Relaxed structures: SnGe2Si3N8

In SnGe2Si3N8, one N atom in 16 (next to 2 Ge and 2 Si) was replaced by C, O or P. All runs used one cell of 28 atoms, in which the atoms and the lattice relaxed.

SnGe2Si3N8 (Imm2), relaxed in r2SCAN:
{"group": "Imm2", "cell": {"a": 5.731, "b": 5.774, "c": 8.138}, "sites": [["Ge", "4d", 0, 0.2486, 0.1244], ["N", "4c", 0.2245, 0, 0.1029], ["N", "4c", 0.244, 0.5, 0.136], ["N", "4d", 0, 0.213, 0.8849], ["N", "4d", 0, 0.2658, 0.3741], ["Si", "2a", 0, 0, 0.5031], ["Si", "4c", 0.246, 0, 0.8764], ["Sn", "2b", 0, 0.5, 0.7493]]}

SnGe2Si3N8 (Imm2), relaxed in PBEsol:
{"group": "Imm2", "cell": {"a": 5.737, "b": 5.78, "c": 8.149}, "sites": [["Ge", "4d", 0, 0.2488, 0.1244], ["N", "4c", 0.2246, 0, 0.1027], ["N", "4c", 0.2442, 0.5, 0.1363], ["N", "4d", 0, 0.2128, 0.8848], ["N", "4d", 0, 0.2661, 0.3745], ["Si", "2a", 0, 0, 0.5031], ["Si", "4c", 0.2467, 0, 0.8761], ["Sn", "2b", 0, 0.5, 0.7493]]}

C substituting for N (next to 2 Ge and 2 Si) in SnGe2Si3N8 (Imm2), 1 in 16, spin-polarized, relaxed in r2SCAN:
28
Lattice="-5.7619 0 -0.0227 0 -5.7623 0 0.0322 0 8.192" pbc="T T T"
Si -2.864 -2.881 0.023
N -4.468 0 0.829
N -1.287 0 0.844
Ge 0.002 -4.325 1.021
Ge 0.002 -1.437 1.021
N -4.345 -2.881 1.103
N -1.398 -2.881 1.109
Sn -2.884 0 2.024
N -0.008 -4.22 3.042
N -0.008 -1.542 3.042
N -2.866 -4.1 3.131
Si -4.293 -2.881 3.056
Si -1.454 -2.881 3.056
N -2.866 -1.662 3.131
Si -0.01 0 4.083
N -4.176 -2.881 4.915
N -1.579 -2.881 4.926
Ge -2.852 -4.324 5.106
Ge -2.852 -1.439 5.106
C -4.274 0 5.2
N -1.442 0 5.206
Sn 0.006 -2.881 6.139
N -5.731 -4.529 7.24
N -2.824 -4.401 7.179
N -2.824 -1.362 7.179
N -5.731 -1.234 7.24
Si -4.295 0 7.178
Si -1.385 0 7.189

C substituting for N (next to 2 Ge and 2 Si) in SnGe2Si3N8 (Imm2), 1 in 16, spin-polarized, relaxed in PBEsol:
28
Lattice="-5.7673 0 -0.0239 0 -5.7669 0 0.0339 0 8.2014" pbc="T T T"
Si -2.867 -2.883 0.023
N -4.471 0 0.828
N -1.288 0 0.841
Ge 0.002 -4.327 1.022
Ge 0.002 -1.44 1.022
N -4.347 -2.883 1.107
N -1.401 -2.883 1.113
Sn -2.886 0 2.026
N -0.007 -4.222 3.049
N -0.007 -1.545 3.049
N -2.868 -4.102 3.133
Si -4.302 -2.883 3.058
Si -1.451 -2.883 3.058
N -2.868 -1.665 3.133
Si -0.007 0 4.09
N -4.181 -2.883 4.918
N -1.58 -2.883 4.93
Ge -2.857 -4.33 5.111
Ge -2.857 -1.437 5.111
C -4.276 0 5.207
N -1.439 0 5.216
Sn 0.006 -2.883 6.146
N -5.734 -4.534 7.246
N -2.826 -4.406 7.189
N -2.826 -1.361 7.189
N -5.734 -1.233 7.246
Si -4.292 0 7.182
Si -1.388 0 7.191

O substituting for N (next to 2 Ge and 2 Si) in SnGe2Si3N8 (Imm2), 1 in 16, relaxed in r2SCAN:
28
Lattice="-5.7351 0 0.0131 0 -5.8094 0 -0.0186 0 8.1992" pbc="T T T"
Si -2.897 -2.905 0.049
N -1.298 0 0.832
N -4.441 0 0.919
Ge -0.018 -4.362 1.028
Ge -0.018 -1.448 1.028
N -4.344 -2.905 1.128
N -1.424 -2.905 1.096
Sn -2.837 0 2.085
N -0.03 -4.256 3.058
Si -4.284 -2.905 3.095
Si -1.454 -2.905 3.085
N -0.03 -1.554 3.058
N -2.871 -4.131 3.173
N -2.871 -1.678 3.173
Si -0.078 0 4.065
N -4.153 -2.905 4.948
N -1.537 -2.905 4.967
Ge -2.818 -4.308 5.125
Ge -2.818 -1.502 5.125
O -4.408 0 5.06
N -1.502 0 5.204
Sn -5.69 -2.905 6.191
N -2.908 -4.483 7.157
N -2.908 -1.327 7.157
Si -1.412 0 7.187
N -5.726 -4.597 7.261
N -5.726 -1.213 7.261
Si -4.308 0 7.342

O substituting for N (next to 2 Ge and 2 Si) in SnGe2Si3N8 (Imm2), 1 in 16, relaxed in PBEsol:
28
Lattice="-5.7451 0 0.0133 0 -5.8163 0 -0.019 0 8.1928" pbc="T T T"
Si -2.9 -2.908 0.047
N -1.301 0 0.832
N -4.448 0 0.906
Ge -0.015 -4.368 1.025
Ge -0.015 -1.449 1.025
N -4.35 -2.908 1.13
N -1.427 -2.908 1.103
Sn -2.846 0 2.078
N -0.025 -4.261 3.062
Si -4.295 -2.908 3.09
Si -1.455 -2.908 3.078
N -0.025 -1.555 3.062
N -2.877 -4.137 3.17
N -2.877 -1.679 3.17
Si -0.077 0 4.066
N -4.16 -2.908 4.945
N -1.538 -2.908 4.957
Ge -2.821 -4.313 5.124
Ge -2.821 -1.503 5.124
O -4.414 0 5.096
N -1.503 0 5.205
Sn -5.701 -2.908 6.185
N -2.911 -4.486 7.153
N -2.911 -1.33 7.153
Si -1.424 0 7.18
N -5.742 -4.602 7.253
N -5.742 -1.214 7.253
Si -4.321 0 7.306

P substituting for N (next to 2 Ge and 2 Si) in SnGe2Si3N8 (Imm2), 1 in 16, relaxed in r2SCAN:
28
Lattice="-5.8508 0 -0.0302 0 -5.8406 0 0.043 0 8.2947" pbc="T T T"
Si -2.896 -2.92 0.044
N -4.562 0 0.902
N -1.312 0 0.871
Ge -0.026 -4.369 1.037
Ge -0.026 -1.471 1.037
N -4.415 -2.92 1.129
N -1.424 -2.92 1.113
Sn -2.932 0 2.059
N -0.073 -4.27 3.026
Si -1.473 -2.92 3.039
N -0.073 -1.57 3.026
N -2.88 -4.141 3.146
Si -4.295 -2.92 3.079
N -2.88 -1.699 3.146
Si -0.24 0 3.95
N -4.18 -2.92 4.947
N -1.516 -2.92 4.982
Ge -2.799 -4.319 5.161
Ge -2.799 -1.521 5.161
P -4.392 0 5.207
N -1.477 0 5.237
Sn -5.754 -2.92 6.197
N -2.842 -4.462 7.308
N -2.842 -1.379 7.308
Si -1.398 0 7.328
N 0.037 -4.583 7.399
N 0.037 -1.258 7.399
Si -4.347 0 7.409

P substituting for N (next to 2 Ge and 2 Si) in SnGe2Si3N8 (Imm2), 1 in 16, relaxed in PBEsol:
28
Lattice="-5.8512 0 -0.0314 0 -5.8429 0 0.0446 0 8.3052" pbc="T T T"
Si -2.898 -2.921 0.045
N -4.561 0 0.905
N -1.312 0 0.868
Ge -0.025 -4.369 1.036
Ge -0.025 -1.474 1.036
N -4.414 -2.921 1.131
N -1.428 -2.921 1.115
Sn -2.93 0 2.064
N -0.07 -4.266 3.032
Si -1.472 -2.921 3.042
N -0.07 -1.577 3.032
Si -4.308 -2.921 3.084
N -2.881 -4.142 3.151
N -2.881 -1.701 3.151
Si -0.246 0 3.949
N -4.181 -2.921 4.951
N -1.512 -2.921 4.986
Ge -2.799 -4.323 5.17
Ge -2.799 -1.52 5.17
P -4.401 0 5.212
N -1.473 0 5.254
Sn -5.752 -2.921 6.204
N -2.842 -4.467 7.317
N -2.842 -1.376 7.317
Si -1.394 0 7.326
N -5.808 -4.588 7.374
N -5.808 -1.255 7.374
Si -4.332 0 7.418
